Relaxed structures: HfWO5

Hydrostatic pressure was applied to HfWO5. The atoms and the lattice relaxed at each pressure.

HfWO5 (Pmn21), at 2.5 GPa, relaxed in PBE (VASP):
{"group": "Pmn2_1", "cell": {"a": 3.843, "b": 3.924, "c": 13.283}, "sites": [["Hf", "2a", 0, 0.9947, 0.8531], ["O", "2a", 0, 0.0199, 0.6705], ["O", "2a", 0, 0.476, 0.15], ["O", "2a", 0, 0.4951, 0.8709], ["O", "2a", 0, 0.9853, 0.0122], ["O", "2a", 0, 0.9969, 0.2973], ["W", "2a", 0, 0.93, 0.146]]}

HfWO5 (Pmn21), at 5 GPa, relaxed in PBE (VASP):
{"group": "Pmn2_1", "cell": {"a": 3.827, "b": 3.899, "c": 13.23}, "sites": [["Hf", "2a", 0, 0.9948, 0.8527], ["O", "2a", 0, 0.0189, 0.6703], ["O", "2a", 0, 0.4744, 0.1499], ["O", "2a", 0, 0.495, 0.8726], ["O", "2a", 0, 0.9853, 0.0116], ["O", "2a", 0, 0.9965, 0.2973], ["W", "2a", 0, 0.9324, 0.1456]]}

HfWO5 (Pmn21), at 10 GPa, relaxed in PBE (VASP):
{"group": "Pmn2_1", "cell": {"a": 3.797, "b": 3.865, "c": 13.113}, "sites": [["Hf", "2a", 0, 0.9939, 0.8522], ["O", "2a", 0, 0.0194, 0.6702], ["O", "2a", 0, 0.4698, 0.1499], ["O", "2a", 0, 0.4942, 0.8746], ["O", "2a", 0, 0.9839, 0.0106], ["O", "2a", 0, 0.9957, 0.2974], ["W", "2a", 0, 0.9314, 0.1451]]}
